Relaxed structures: SnSb

The crystal structure of SnSb was changed from P6/mmm to Pm-3m or zinc blende. The composition was held, and the atoms and the lattice relaxed within each structure's symmetry.

SnSb (P6/mmm), unstable to distortion according to a learned potential, relaxed in vdW-DF-cx (VASP):
{"group": "P6/mmm", "cell": {"a": 3.231, "c": 6.137}, "sites": [["Sb", "1b", 0, 0, 0.5], ["Sn", "1a", 0, 0, 0]]}

SnSb (P6/mmm), unstable to distortion according to a learned potential, relaxed in SCAN (VASP):
{"group": "P6/mmm", "cell": {"a": 3.235, "c": 6.147}, "sites": [["Sb", "1b", 0, 0, 0.5], ["Sn", "1a", 0, 0, 0]]}

SnSb (Pm-3m), unstable to distortion according to a learned potential, relaxed in r2SCAN (VASP):
{"group": "Pm-3m", "cell": {"a": 3.796}, "sites": [["Sb", "1a", 0, 0, 0], ["Sn", "1b", 0.5, 0.5, 0.5]]}

SnSb (Pm-3m), unstable to distortion according to a learned potential, relaxed in PBEsol (GPAW):
{"group": "Pm-3m", "cell": {"a": 3.743}, "sites": [["Sb", "1a", 0, 0, 0], ["Sn", "1b", 0.5, 0.5, 0.5]]}

SnSb (Pm-3m), unstable to distortion according to a learned potential, relaxed in vdW-DF-cx (VASP):
{"group": "Pm-3m", "cell": {"a": 3.767}, "sites": [["Sb", "1a", 0, 0, 0], ["Sn", "1b", 0.5, 0.5, 0.5]]}

SnSb (Pm-3m), unstable to distortion according to a learned potential, relaxed in SCAN (VASP):
{"group": "Pm-3m", "cell": {"a": 3.773}, "sites": [["Sb", "1a", 0, 0, 0], ["Sn", "1b", 0.5, 0.5, 0.5]]}

SnSb (F-43m), unstable to distortion according to a learned potential, relaxed in r2SCAN (VASP):
{"group": "F-43m", "cell": {"a": 6.834}, "sites": [["Sb", "4d", 0.25, 0.25, 0.75], ["Sn", "4a", 0, 0, 0]]}

SnSb (F-43m), unstable to distortion according to a learned potential, relaxed in PBEsol (GPAW):
{"group": "F-43m", "cell": {"a": 6.746}, "sites": [["Sb", "4d", 0.25, 0.25, 0.75], ["Sn", "4a", 0, 0, 0]]}

SnSb (F-43m), unstable to distortion according to a learned potential, relaxed in vdW-DF-cx (VASP):
{"group": "F-43m", "cell": {"a": 6.799}, "sites": [["Sb", "4d", 0.25, 0.25, 0.75], ["Sn", "4a", 0, 0, 0]]}

SnSb (F-43m), unstable to distortion according to a learned potential, relaxed in SCAN (VASP):
{"group": "F-43m", "cell": {"a": 6.795}, "sites": [["Sb", "4d", 0.25, 0.25, 0.75], ["Sn", "4a", 0, 0, 0]]}
